Relaxed structures: Ga2AlAs3

Films of Ga2AlAs3 with (11-20) faces were cut to different thicknesses. Each has the bulk's composition, and bare surfaces. Indices refer to the conventional cell of the ordered crystal (P3m1). On the cubic axes of the simpler crystal in which Al and Ga aren't told apart, (11-20) is of the type {110}. The in-plane lattice was held at the bulk's, and all atoms relaxed.

The (11-20) surface of Ga2AlAs3 (P3m1), 4.0 Å film, relaxed in PBEsol (GPAW):
12
Lattice="9.8486 0 0 0 6.9681 0 0 0 15.0115" pbc="T T F"
As 2.336 3.657 6.243
As 8.893 1.357 6.252
As 5.619 5.988 6.251
Ga 0.125 3.322 7.237
Ga 3.41 5.618 7.237
Al 6.701 0.963 7.268
Al 6.701 4.447 7.744
Ga 3.41 2.134 7.774
Ga 0.125 6.806 7.775
As 2.336 0.173 8.768
As 5.619 2.504 8.76
As 8.893 4.841 8.76

The (11-20) surface of Ga2AlAs3 (P3m1), 6.0 Å film, relaxed in PBEsol (GPAW):
18
Lattice="9.8486 0 0 0 6.9681 0 0 0 17.0231" pbc="T T F"
As 9.041 1.132 6.256
As 2.484 3.46 6.259
As 5.764 5.786 6.271
Al 6.696 0.978 6.91
Ga 0.124 3.303 6.879
Ga 3.408 5.634 6.893
As 2.325 0.183 8.512
Ga 9.675 0.22 8.512
Ga 3.127 2.549 8.512
As 5.632 2.51 8.512
As 8.898 4.814 8.512
Al 6.409 4.883 8.512
Al 6.696 0.978 10.113
Ga 0.124 3.303 10.144
Ga 3.408 5.634 10.13
As 9.041 1.132 10.767
As 2.484 3.46 10.764
As 5.764 5.786 10.752

The (11-20) surface of Ga2AlAs3 (P3m1), 8.0 Å film, relaxed in PBEsol (GPAW):
24
Lattice="9.8486 0 0 0 6.9681 0 0 0 19.0346" pbc="T T F"
As 9.044 1.135 6.238
As 2.481 3.461 6.237
As 5.759 5.794 6.24
Al 6.742 0.919 7.027
Ga 0.161 3.254 6.986
Ga 3.444 5.578 6.995
Ga 9.753 0.125 8.386
Ga 3.192 2.453 8.388
Al 6.463 4.79 8.375
As 2.374 0.121 8.575
As 5.671 2.452 8.58
As 8.932 4.76 8.57
As 8.932 1.276 10.464
As 2.374 3.605 10.459
As 5.671 5.936 10.455
Ga 9.753 3.609 10.649
Ga 3.192 5.937 10.646
Al 6.463 1.306 10.66
Ga 3.444 2.094 12.04
Al 6.742 4.403 12.008
Ga 0.161 6.738 12.049
As 5.759 2.31 12.794
As 9.044 4.619 12.796
As 2.481 6.945 12.797

The (11-20) surface of Ga2AlAs3 (P3m1), 10.1 Å film, relaxed in PBEsol (GPAW):
30
Lattice="9.8486 0 0 0 6.9681 0 0 0 21.0461" pbc="T T F"
As 9.074 1.097 6.262
As 2.509 3.424 6.26
As 5.788 5.754 6.27
Al 6.759 0.896 6.997
Ga 0.18 3.229 6.961
Ga 3.462 5.553 6.972
Ga 9.759 0.117 8.439
Ga 3.194 2.442 8.438
Al 6.476 4.774 8.429
As 2.379 0.112 8.522
As 5.67 2.443 8.514
As 8.941 4.753 8.516
As 8.962 1.231 10.523
Al 6.485 1.263 10.523
As 2.41 3.556 10.523
Ga 9.784 3.569 10.523
Ga 3.227 5.897 10.523
As 5.711 5.879 10.523
As 2.379 0.112 12.525
As 5.67 2.443 12.532
As 8.941 4.753 12.53
Ga 9.759 0.117 12.607
Ga 3.194 2.442 12.608
Al 6.476 4.774 12.617
Al 6.759 0.896 14.049
Ga 0.18 3.229 14.085
Ga 3.462 5.553 14.074
As 9.074 1.097 14.784
As 2.509 3.424 14.786
As 5.788 5.754 14.776
